Relaxed structures: CdO

Films of CdO with (0001) faces were cut to different thicknesses. Each has the bulk's composition, and bare surfaces. The in-plane lattice was held at the bulk's, and all atoms relaxed.

CdO (P63/mmc), relaxed in LDA (Quantum ESPRESSO):
{"group": "P6_3/mmc", "cell": {"a": 3.804, "c": 4.681}, "sites": [["Cd", "2c", "1/3", "2/3", 0.25], ["O", "2d", "1/3", "2/3", 0.75]]}

CdO (P63/mmc), relaxed in r2SCAN+rVV10 (VASP):
{"group": "P6_3/mmc", "cell": {"a": 3.87, "c": 4.737}, "sites": [["Cd", "2c", "1/3", "2/3", 0.25], ["O", "2d", "1/3", "2/3", 0.75]]}

The (0001) surface of CdO (P63/mmc), 4.7 Å film, relaxed in HSE06 (our DFT code):
4
Lattice="3.8569 0 0 -1.9284 3.3401 0 0 0 15.366" pbc="T T F"
O 1.928 1.113 6.492
Cd 0 2.227 6.516
Cd 1.928 1.113 8.85
O 0 2.227 8.874

The (0001) surface of CdO (P63/mmc), 4.7 Å film, relaxed in PBEsol (our DFT code):
4
Lattice="3.8469 0 0 -1.9234 3.3315 0 0 0 15.366" pbc="T T F"
O 1.923 1.11 6.488
Cd 0 2.221 6.527
Cd 1.923 1.11 8.839
O 0 2.221 8.878

The (0001) surface of CdO (P63/mmc), 4.7 Å film, relaxed in r2SCAN (our DFT code):
4
Lattice="3.8661 0 0 -1.933 3.3481 0 0 0 15.366" pbc="T T F"
O 1.933 1.116 6.492
Cd 0 2.232 6.521
Cd 1.933 1.116 8.845
O 0 2.232 8.874

The (0001) surface of CdO (P63/mmc), 4.7 Å film, relaxed in LDA (Quantum ESPRESSO):
4
Lattice="3.8042 0 0 -1.9021 3.2945 0 0 0 15.366" pbc="T T F"
O 1.902 1.098 6.503
Cd 0 2.196 6.527
Cd 1.902 1.098 8.839
O 0 2.196 8.863

The (0001) surface of CdO (P63/mmc), 4.7 Å film, relaxed in r2SCAN+rVV10 (VASP):
4
Lattice="3.8697 0 0 -1.9348 3.3512 0 0 0 15.366" pbc="T T F"
O 1.935 1.117 6.483
Cd 0 2.234 6.518
Cd 1.935 1.117 8.848
O 0 2.234 8.883

The (0001) surface of CdO (P63/mmc), 7.1 Å film, relaxed in HSE06 (our DFT code):
6
Lattice="3.8569 0 0 -1.9284 3.3401 0 0 0 17.732" pbc="T T F"
O 1.928 1.113 6.489
Cd 0 2.227 6.507
Cd 1.928 1.113 8.866
O 0 2.227 8.866
O 1.928 1.113 11.243
Cd 0 2.227 11.225

The (0001) surface of CdO (P63/mmc), 7.1 Å film, relaxed in PBEsol (our DFT code):
6
Lattice="3.8469 0 0 -1.9234 3.3315 0 0 0 17.732" pbc="T T F"
O 1.923 1.11 6.497
Cd 0 2.221 6.522
Cd 1.923 1.11 8.866
O 0 2.221 8.866
O 1.923 1.11 11.235
Cd 0 2.221 11.21

The (0001) surface of CdO (P63/mmc), 7.1 Å film, relaxed in r2SCAN (our DFT code):
6
Lattice="3.8661 0 0 -1.933 3.3481 0 0 0 17.732" pbc="T T F"
O 1.933 1.116 6.497
Cd 0 2.232 6.517
Cd 1.933 1.116 8.866
O 0 2.232 8.866
O 1.933 1.116 11.235
Cd 0 2.232 11.215

The (0001) surface of CdO (P63/mmc), 7.1 Å film, relaxed in LDA (Quantum ESPRESSO):
6
Lattice="3.8042 0 0 -1.9021 3.2945 0 0 0 17.732" pbc="T T F"
O 1.902 1.098 6.517
Cd 0 2.196 6.533
Cd 1.902 1.098 8.866
O 0 2.196 8.866
O 1.902 1.098 11.215
Cd 0 2.196 11.199

The (0001) surface of CdO (P63/mmc), 7.1 Å film, relaxed in r2SCAN+rVV10 (VASP):
6
Lattice="3.8697 0 0 -1.9348 3.3512 0 0 0 17.732" pbc="T T F"
O 1.935 1.117 6.482
Cd 0 2.234 6.505
Cd 1.935 1.117 8.866
O 0 2.234 8.866
Cd 0 2.234 11.227
O 1.935 1.117 11.25

The (0001) surface of CdO (P63/mmc), 9.5 Å film, relaxed in LDA (Quantum ESPRESSO):
8
Lattice="3.8042 0 0 -1.9021 3.2945 0 0 0 20.098" pbc="T T F"
O 1.902 1.098 6.523
Cd 0 2.196 6.542
Cd 1.902 1.098 8.872
O 0 2.196 8.879
O 1.902 1.098 11.219
Cd 0 2.196 11.226
Cd 1.902 1.098 13.556
O 0 2.196 13.575

The (0001) surface of CdO (P63/mmc), 9.5 Å film, relaxed in r2SCAN+rVV10 (VASP):
8
Lattice="3.8697 0 0 -1.9348 3.3512 0 0 0 20.098" pbc="T T F"
O 1.935 1.117 6.482
Cd 0 2.234 6.505
Cd 1.935 1.117 8.859
O 0 2.234 8.866
O 1.935 1.117 11.232
Cd 0 2.234 11.239
Cd 1.935 1.117 13.592
O 0 2.234 13.616

The (0001) surface of CdO (P63/mmc), 11.8 Å film, relaxed in HSE06 (our DFT code):
10
Lattice="3.8569 0 0 -1.9284 3.3401 0 0 0 22.464" pbc="T T F"
O 1.928 1.113 6.473
Cd 0 2.227 6.493
Cd 1.928 1.113 8.85
O 0 2.227 8.854
O 1.928 1.113 11.232
Cd 0 2.227 11.232
Cd 1.928 1.113 13.614
O 0 2.227 13.61
O 1.928 1.113 15.991
Cd 0 2.227 15.971

The (0001) surface of CdO (P63/mmc), 11.8 Å film, relaxed in PBEsol (our DFT code):
10
Lattice="3.8469 0 0 -1.9234 3.3315 0 0 0 22.464" pbc="T T F"
O 1.923 1.11 6.496
Cd 0 2.221 6.523
Cd 1.923 1.11 8.863
O 0 2.221 8.87
O 1.923 1.11 11.232
Cd 0 2.221 11.232
Cd 1.923 1.11 13.601
O 0 2.221 13.594
Cd 0 2.221 15.941
O 1.923 1.11 15.968

The (0001) surface of CdO (P63/mmc), 11.8 Å film, relaxed in r2SCAN (our DFT code):
10
Lattice="3.8661 0 0 -1.933 3.3481 0 0 0 22.464" pbc="T T F"
O 1.933 1.116 6.495
Cd 0 2.232 6.517
Cd 1.933 1.116 8.863
O 0 2.232 8.867
O 1.933 1.116 11.232
Cd 0 2.232 11.232
Cd 1.933 1.116 13.601
O 0 2.232 13.597
Cd 0 2.232 15.947
O 1.933 1.116 15.969

The (0001) surface of CdO (P63/mmc), 11.8 Å film, relaxed in LDA (Quantum ESPRESSO):
10
Lattice="3.8042 0 0 -1.9021 3.2945 0 0 0 22.464" pbc="T T F"
O 1.902 1.098 6.532
Cd 0 2.196 6.549
Cd 1.902 1.098 8.881
O 0 2.196 8.886
O 1.902 1.098 11.232
Cd 0 2.196 11.232
Cd 1.902 1.098 13.583
O 0 2.196 13.578
O 1.902 1.098 15.932
Cd 0 2.196 15.915

The (0001) surface of CdO (P63/mmc), 11.8 Å film, relaxed in r2SCAN+rVV10 (VASP):
10
Lattice="3.8697 0 0 -1.9348 3.3512 0 0 0 22.464" pbc="T T F"
O 1.935 1.117 6.485
Cd 0 2.234 6.509
Cd 1.935 1.117 8.86
O 0 2.234 8.864
O 1.935 1.117 11.232
Cd 0 2.234 11.232
Cd 1.935 1.117 13.604
O 0 2.234 13.6
O 1.935 1.117 15.979
Cd 0 2.234 15.955
